Relaxed structures: SnSi7

In SnSi7, every Sn atom was replaced by C or Ge. Each began in the structure of SnSi7, and the atoms and the lattice relaxed within its symmetry.

Si7Ge (P-43m), held on the lattice of SnSi7, relaxed in PBE:
{"group": "P-43m", "cell": {"a": 5.614}, "sites": [["Ge", "1b", 0.5, 0.5, 0.5], ["Si", "3d", 0, 0, 0.5], ["Si", "4e", 0.247, 0.247, 0.247]]}
